Cu2BiInSe4 (I-42m)

The starting structure is a calculated one from the Alexandria database (agm004872687).

HSE06: hybrid DFT (VASP), gave the structure
r2SCAN: meta-GGA DFT (VASP), relaxed for itself
MACE-MPA-0: machine-learned potential, relaxed for itself
MS2: meta-GGA DFT (GPAW), relaxed for itself

Computing times, on virtual CPUs of a shared Intel Xeon server
Method | k-points | One run
HSE06 (VASP) | 3×3×3 | not given
r2SCAN (VASP) | 6×6×6 | not given
MS2 (GPAW) | 6×6×6 | 7.4 min on 8 CPUs
PBE0 (VASP) | 3×3×3 | not given
MACE-MPA-0 | n/a | under 1 s on 1 CPU
One run is the wall time to compute the 8-atom cell from scratch, at fixed geometry with those k-points, plus any analysis of its bands, orbitals and charges, which differs between methods. Semilocal runs correct the energies, forces and stresses of HSE06 (VASP) for a coarse k-mesh, and a single run's time leaves them out.

Spin-orbit coupling is left out of the properties listed below, though the crystal holds Bi. Optical values are for the mean permittivity over polarisations, from direct transitions, broadened by 0.1 eV or more, and lack excitons, local fields and phonons. They have a k-mesh of their own (10×10×10), which can leave them a few per cent off. For HSE06 they come from its own bands, often on a coarser mesh. The onset of absorption is not the band gap. In tests on known crystals, it was typically 23% too low in PBEsol and 8% too low in r2SCAN, but 9% too high with the hybrid HSE06. In tests on transparent crystals, the index at 589 nm was typically 11% too high in PBEsol and 6% too high in r2SCAN, and 3 or 4% off with the hybrid HSE06. The HSE06 k-mesh is coarse, which can put its gap about 0.05 eV off.

Property | HSE06 | r2SCAN | MACE-MPA-0 | MS2
Band gap (eV) | 1.30 | 0.85 | n/a | 0.70
Formation energy (eV/atom) | −0.406 | −0.370 | −0.310 | −0.218
Volume per atom (Å³) | 26.58 | 26.22 | 27.10 | 25.85
Onset of strong absorption (10 per μm), in eV | 2.10 | 1.47 | n/a | n/a
Reflectance at 589 nm (%) | 33.3 | 36.2 | n/a | n/a
Refractive index at 589 nm | 3.67 | 3.52 | n/a | n/a

In HSE06 the gap is indirect. PBE0 typically makes a semiconductor's gap 0.5 eV too wide. The hybrid PBE0 in the program VASP disagrees on the band gap, giving 1.94 eV.

At 0 K, MACE-MPA-0 finds it unstable against strain.

The crystal is tetragonal (I-42m). Its primitive cell in fractional coordinates:
a, b, c = 7.224, 7.224, 7.224 Å; α, β, γ = 130.56°, 130.56°, 72.52°
Cu 0.25 0.75 0.5
Cu 0.75 0.25 0.5
Se 0.1225 0.5897 0
Se 0.4103 0.4103 0.5327
Se 0.5897 0.1225 0
Se 0.8775 0.8775 0.4673
In 0.5 0.5 0
Bi 0 0 0

In has 4 Se at 2.61 Å; Cu has 4 Se at 2.47 Å; Bi has 4 Se at 2.83 Å.